Crystal record: Ni3Co2Cu (P-3m1)

Ni3Co2Cu was derived from Ti3Co2Cu (P-3m1; itself made from TiCo by substitution) by replacing Ti by Ni.

Structure relaxed by r2SCAN in our DFT code. Also run on that structure: PBEsol+SOC (VASP). Relaxed separately: PBEsol (our DFT code).

Computing times, on virtual CPUs of a shared AMD EPYC server
Method | k-points | One run
r2SCAN (our DFT code) | 11×11×8 | 1.7 min on 1 CPU
PBEsol (our DFT code) | 11×11×8 | 62 s on 1 CPU
PBEsol+SOC (VASP) | 11×11×8 | not given
MS1 (VASP) | 11×11×8 | not given
r2SCAN+rVV10 (our DFT code) | 11×11×8 | 66 s on 1 CPU
PBEsol+DMFT (w2dynamics) | 14×14×10 | not given
One run is the wall time to compute the 6-atom cell from scratch, at fixed geometry with those k-points, plus any analysis of its bands, orbitals and charges, which differs between methods. DMFT's k-points and times are for primitive cells, which can have fewer atoms, and one run covers its bands and all the iterations of its loop.

A machine-learned potential finds that this structure, once disturbed, distorts and gains at least 109 meV per atom. r2SCAN tends to overstate a metal's moments. The density of states is a broadened average over interpolated bands, and can be 20% or more from the value at the Fermi level itself. Bulk Ni3Co2Cu was computed with parallel spins. At its relaxed geometry under PBEsol, one antiparallel start ends about 20 meV per magnetic atom higher, and no other order was tried. That test may not hold for r2SCAN, which finds much larger moments.

Property | r2SCAN | PBEsol | PBEsol+SOC
Formation energy (eV/atom) | 0.093 | 0.150 | n/a
Spin moment per atom (μB) | 0.99 | 0.82 | 0.85
Volume per atom (Å³) | 11.02 | 10.65 | n/a
Density of states at E_F (states/eV per atom) | 1.00 | 1.42 | 1.72

It has no band gap in r2SCAN, and the states at the Fermi level are mainly Ni d and Co d. The hybrid HSE06 in our DFT code has no result, as its electronic state failed the program's own checks. Dynamical mean-field theory (PBEsol+DMFT in w2dynamics; U = 7.3 eV and J = 0.88 eV on Co d; U = 8.5 eV and J = 0.93 eV on Ni d) describes the paramagnet at 600 K. Such results depend on U and J. The paramagnet is a bad metal, in which d electrons of Co scatter too strongly to form quasiparticles, so it has no mass enhancement. It has unscreened d moments of up to 1.7 μB.

At 0 K, r2SCAN finds no imaginary vibration at the zone centre, though PBEsol finds it unstable against strain. In r2SCAN it is unstable against its elements.

data_Ni3Co2Cu
_symmetry_space_group_name_H-M 'P-3m1'
_symmetry_Int_Tables_number 164
_cell_length_a 3.965
_cell_length_b 3.965
_cell_length_c 4.858
_cell_angle_alpha 90
_cell_angle_beta 90
_cell_angle_gamma 120
loop_
_atom_site_label
_atom_site_fract_x
_atom_site_fract_y
_atom_site_fract_z
Ni1 0.3333 0.6667 0.1799
Ni2 0 0 0.5
Co1 0.6667 0.3333 0.3217
Cu1 0 0 0